Crystal record: LuCoGe3 (I4mm)

This crystal was derived from LaCoGe3 (I4mm) by replacing La by Lu.

Method
Our DFT code relaxed the cell in PBEsol, with our DFT code's soft PAW datasets, plane waves to 420 eV, Gaussian smearing of 0.1 eV. A copy was also relaxed with the hybrid HSE06 (our DFT code), the machine-learned potential SevenNet-l3i5 and r2SCAN (VASP).

Computing times, on virtual CPUs of a shared AMD EPYC server
Method | k-points | One run
PBEsol (our DFT code) | 9×9×9 | 36 s on 1 CPU
r2SCAN (VASP) | 9×9×9 | not given
MS-B86bl (VASP) | 9×9×9 | not given
HISS (our DFT code) | 7×7×7 | 52 s on 4 CPUs
HSE06 (our DFT code) | 7×7×7 | 57 s on 4 CPUs
SevenNet-l3i5 | n/a | under 1 s on 1 CPU
PBEsol+DMFT (w2dynamics) | 12×12×12 | not given
One run is the wall time to compute the 5-atom cell from scratch, at fixed geometry with those k-points, plus any analysis of its bands, orbitals and charges, which differs between methods. DMFT's k-points and times are for primitive cells, which can have fewer atoms, and one run covers its bands and all the iterations of its loop.

The properties listed below are for a state with no moment on Co. HSE06 tends to make a metal's bands too wide and its moments too large, so a GGA is often nearer to measurement. The density of states is a broadened average over interpolated bands, and can be 20% or more from the value at the Fermi level itself.

Structure
The crystal is tetragonal (I4mm). Its primitive cell in JSON:
{"lattice_angstrom": [[-4.1758, 0.0, 0.0], [0.0, 4.1758, 0.0], [2.0879, -2.0879, -4.8256]], "species": ["Co", "Ge", "Ge", "Ge", "Lu"], "fractional": [[0.6664, 0.6664, 0.3327], [0.4376, 0.4376, 0.8753], [0.7617, 0.2617, 0.5233], [0.2617, 0.7617, 0.5233], [0.0001, 0.0001, 0.0002]]}

Stability
At 0 K, PBEsol finds no imaginary vibration at the zone centre.

Properties
Formation energy (eV/atom): PBEsol gives −0.493, HSE06 gives −0.340, SevenNet-l3i5 gives −0.464, r2SCAN gives −0.388
Volume per atom (Å³): PBEsol gives 16.83, HSE06 gives 17.00, SevenNet-l3i5 gives 17.72, r2SCAN gives 17.08
Bulk modulus (GPa): PBEsol gives 112, SevenNet-l3i5 gives 101
Density of states at E_F (states/eV per atom): PBEsol gives 0.29, HSE06 gives 0.22, r2SCAN gives 0.27
Shear modulus (GPa): PBEsol gives 44, SevenNet-l3i5 gives 14
Debye temperature from elasticity (K): PBEsol gives 289, SevenNet-l3i5 gives 164

It has no band gap in PBEsol, and the states at the Fermi level are mainly Ge p and Co d. It has none in HISS or HSE06 either. Dynamical mean-field theory (PBEsol+DMFT in w2dynamics; U = 7.3 eV and J = 0.88 eV on Co d; no 4f states) describes the paramagnet at 600 K. Such results depend on U and J. The paramagnet is a Fermi liquid. It has a mass enhancement of 1.1 and no large unscreened d moment.